Relaxed structures: Mo4S4Se3Te

The amount of Nb in Mo4S4Se3Te was varied, by putting it in place of one Mo atom (next to 5 S and 1 Se) in cells of 24 and 12 atoms. In each cell the atoms and the lattice relaxed.

Mo4S4Se3Te (Pm), relaxed in rev-vdW-DF2 (VASP):
{"group": "Pm", "cell": {"a": 5.633, "b": 3.261, "c": 12.884, "beta": 90.44}, "sites": [["Mo", "1a", 0.1635, 0, 0.7491], ["Mo", "1a", 0.8399, 0, 0.2592], ["Mo", "1b", 0.3398, 0.5, 0.2584], ["Mo", "1b", 0.6572, 0.5, 0.7497], ["S", "1a", 0.8304, 0, 0.8669], ["S", "1b", 0.3256, 0.5, 0.6299], ["S", "1b", 0.3273, 0.5, 0.8698], ["S", "1b", 0.6743, 0.5, 0.3752], ["Se", "1a", 0.1703, 0, 0.1274], ["Se", "1a", 0.1771, 0, 0.3909], ["Se", "1a", 0.8237, 0, 0.6167], ["Te", "1b", 0.671, 0.5, 0.107]]}

Nb substituting for Mo (next to 5 S and 1 Se) in Mo4S4Se3Te (Pm), 12.5% Nb, relaxed in r2SCAN+D3(BJ) (VASP):
24
Lattice="-5.6869 3.2905 0.0237 5.6869 3.2905 -0.0237 0.0563 -3.2905 -12.6833" pbc="T T T"
Te -1.813 -1.646 -11.327
Te -1.813 1.646 -11.327
Se 1.027 0 -11.072
Se -4.66 0 -11.049
Mo -0.858 0 -9.403
Mo -3.704 1.645 -9.396
Mo 1.983 1.645 -9.42
Mo -0.856 3.291 -9.403
S 3.882 1.645 -7.964
S -1.805 1.646 -7.94
Se 1.052 0 -7.744
Se 1.053 3.291 -7.744
Se -1.016 3.291 -4.855
Se -0.99 0 -4.828
S 1.871 1.622 -4.697
S -3.816 1.669 -4.673
Mo 0.944 0 -3.173
Mo 3.737 1.639 -3.184
Mo -1.95 1.651 -3.161
Nb 0.933 3.291 -3.168
S -1 3.291 -1.671
S 4.718 3.291 -1.723
S 1.878 1.62 -1.638
S 1.878 4.961 -1.638

Nb substituting for Mo (next to 5 S and 1 Se) in Mo4S4Se3Te (Pm), 12.5% Nb, relaxed in rev-vdW-DF2 (VASP):
24
Lattice="-5.6855 3.2903 0.0251 5.6855 3.2903 -0.0251 0.0596 -3.2903 -12.6771" pbc="T T T"
Te -1.812 -1.646 -11.344
Te -1.812 1.646 -11.344
Se -4.658 0 -11.066
Se 1.027 0 -11.091
Mo -0.856 0 -9.397
Mo -3.7 1.645 -9.392
Mo 1.985 1.645 -9.417
Mo -0.855 3.29 -9.398
S -1.802 1.646 -7.921
S 3.884 1.645 -7.946
Se 1.054 0 -7.722
Se 1.055 3.29 -7.722
Se -1.014 3.29 -4.869
Se -0.989 0 -4.842
S 1.871 1.622 -4.707
S -3.814 1.668 -4.682
Mo 0.946 0 -3.169
Mo 3.738 1.638 -3.179
Mo -1.948 1.652 -3.154
Nb 0.934 3.29 -3.164
S -0.997 3.29 -1.651
S 4.719 3.29 -1.706
S 1.879 1.62 -1.62
S 1.879 4.96 -1.62

Nb substituting for Mo (next to 5 S and 1 Se) in Mo4S4Se3Te (Pm), 25% Nb, relaxed in r2SCAN+D3(BJ) (VASP):
12
Lattice="0 -3.3116 0 -5.7207 0 0.0212 0.0511 0 -12.6582" pbc="T T T"
Te -1.826 -1.656 -11.306
Se -4.69 0 -11.028
Mo -3.729 -1.656 -9.382
Mo -0.866 0 -9.387
S -1.819 -1.656 -7.935
Se -4.667 0 -7.714
Se -1.023 0 -4.83
S -3.832 -1.656 -4.684
Mo -1.977 -1.656 -3.153
Nb -4.758 0 -3.135
S -1.007 0 -1.68
S -3.823 -1.656 -1.587

Nb substituting for Mo (next to 5 S and 1 Se) in Mo4S4Se3Te (Pm), 25% Nb, relaxed in rev-vdW-DF2 (VASP):
12
Lattice="0 -3.3112 0 -5.7178 0 0.0245 0.0585 0 -12.6132" pbc="T T T"
Te -1.821 -1.656 -11.294
Se -4.684 0 -11.015
Mo -0.86 0 -9.353
Mo -3.722 -1.656 -9.347
S -1.812 -1.656 -7.889
Se -4.66 0 -7.661
Se -1.022 0 -4.835
S -3.827 -1.656 -4.678
Mo -1.969 -1.656 -3.135
Nb -4.759 0 -3.117
S -3.817 -1.656 -1.559
S -1.004 0 -1.649
